Relaxed structures: CaIrO3

Films of CaIrO3 with (110) faces were cut to different thicknesses. Each has the bulk's composition, and bare surfaces. The in-plane lattice was held at the bulk's, and all atoms relaxed.

CaIrO3 (Cmcm), spin-polarized, relaxed in PBEsol:
{"group": "Cmcm", "cell": {"a": 3.173, "b": 9.676, "c": 7.248}, "sites": [["Ca", "4c", 0, 0.248, 0.75], ["Ir", "4a", 0, 0, 0], ["O", "4c", 0, 0.0774, 0.25], ["O", "8f", 0, 0.3741, 0.0495]]}

The (110) surface of CaIrO3 (Cmcm), 6.0 Å film, spin-polarized, relaxed in PBEsol:
20
Lattice="7.2475 0 0 0 5.0916 0 0 0 18.2722" pbc="T T F"
O 3.647 0.76 6.505
O 7.224 0.76 6.505
Ca 1.812 1.961 7.041
O 5.436 4.011 7.23
Ca 5.436 1.86 7.616
Ir 3.635 4.557 7.792
Ir 7.236 4.557 7.792
O 1.812 0.094 8.333
O 0.279 2.72 8.525
O 3.345 2.72 8.525
O 3.903 4.496 9.747
O 6.968 4.496 9.747
O 5.436 2.03 9.939
Ir 0.012 2.659 10.48
Ir 3.612 2.659 10.48
Ca 1.812 0.264 10.656
O 1.812 3.205 11.043
Ca 5.436 0.163 11.231
O 0.024 1.364 11.767
O 3.6 1.364 11.767

The (110) surface of CaIrO3 (Cmcm), 9.0 Å film, spin-polarized, relaxed in PBEsol:
30
Lattice="7.2475 0 0 0 5.0916 0 0 0 21.2879" pbc="T T F"
O 3.725 0.731 6.478
O 7.147 0.731 6.478
Ca 1.812 1.938 7
O 5.436 3.869 7.217
Ir 3.649 4.429 7.672
Ir 7.222 4.429 7.672
Ca 5.436 1.759 7.873
O 1.812 5.034 8.064
O 0.338 2.643 8.686
O 3.285 2.643 8.686
O 3.902 4.771 9.598
O 6.969 4.771 9.598
Ca 1.812 0.789 10.104
O 5.436 2.453 10.181
Ir 0 3.113 10.644
Ir 3.624 3.113 10.644
O 1.812 3.774 11.107
Ca 5.436 0.347 11.183
O 0.278 1.456 11.69
O 3.346 1.456 11.69
O 3.962 3.584 12.602
O 6.909 3.584 12.602
O 5.436 1.193 13.224
Ca 1.812 4.468 13.415
Ir 0.026 1.798 13.616
Ir 3.598 1.798 13.616
O 1.812 2.358 14.071
Ca 5.436 4.289 14.288
O 0.101 0.404 14.809
O 3.523 0.404 14.809

The (110) surface of CaIrO3 (Cmcm), 12.1 Å film, spin-polarized, relaxed in PBEsol:
40
Lattice="7.2475 0 0 0 5.0916 0 0 0 24.3035" pbc="T T F"
O 3.73 0.698 6.472
O 7.141 0.698 6.472
Ca 1.812 1.9 6.974
O 5.436 3.815 7.223
Ir 3.651 4.389 7.659
Ir 7.22 4.389 7.659
Ca 5.436 1.703 7.911
O 1.812 4.989 8.048
O 0.331 2.589 8.687
O 3.292 2.589 8.687
O 3.932 4.76 9.581
O 6.939 4.76 9.581
Ca 1.812 0.888 10.024
O 5.436 2.449 10.228
Ir 3.628 3.122 10.633
Ir 7.244 3.122 10.633
O 1.812 3.813 10.969
Ca 5.436 0.401 11.283
O 0.348 1.48 11.772
O 3.275 1.48 11.772
O 3.972 3.758 12.532
O 6.899 3.758 12.532
Ca 1.812 4.837 13.021
O 5.436 1.425 13.334
Ir 0.004 2.115 13.67
Ir 3.62 2.115 13.67
O 1.812 2.789 14.076
Ca 5.436 4.35 14.279
O 0.308 0.478 14.722
O 3.315 0.478 14.722
O 3.955 2.649 15.616
O 6.916 2.649 15.616
O 5.436 0.249 16.256
Ca 1.812 3.535 16.392
Ir 0.027 0.849 16.644
Ir 3.597 0.849 16.644
O 1.812 1.423 17.081
Ca 5.436 3.338 17.329
O 0.106 4.54 17.832
O 3.517 4.54 17.832
